Relaxed structures: BaMgBiCl

Hydrostatic pressure was applied to BaMgBiCl. The atoms and the lattice relaxed at each pressure.

BaMgBiCl (P4/nmm), at 0.5 GPa, relaxed in PBEsol (VASP):
{"group": "P4/nmm", "origin": 2, "cell": {"a": 5.61, "c": 8.833}, "sites": [["Ba", "2c", 0.25, 0.25, 0.7599], ["Bi", "2b", 0.25, 0.75, 0.5], ["Cl", "2c", 0.25, 0.25, 0.1046], ["Mg", "2c", 0.25, 0.25, 0.3777]]}

BaMgBiCl (P4/nmm), at 1 GPa, relaxed in PBEsol (VASP):
{"group": "P4/nmm", "origin": 2, "cell": {"a": 5.569, "c": 8.809}, "sites": [["Ba", "2c", 0.25, 0.25, 0.761], ["Bi", "2b", 0.25, 0.75, 0.5], ["Cl", "2c", 0.25, 0.25, 0.105], ["Mg", "2c", 0.25, 0.25, 0.378]]}

BaMgBiCl (P4/nmm), at 1.5 GPa, relaxed in PBEsol (VASP):
{"group": "P4/nmm", "origin": 2, "cell": {"a": 5.532, "c": 8.784}, "sites": [["Ba", "2c", 0.25, 0.25, 0.7617], ["Bi", "2b", 0.25, 0.75, 0.5], ["Cl", "2c", 0.25, 0.25, 0.105], ["Mg", "2c", 0.25, 0.25, 0.3779]]}
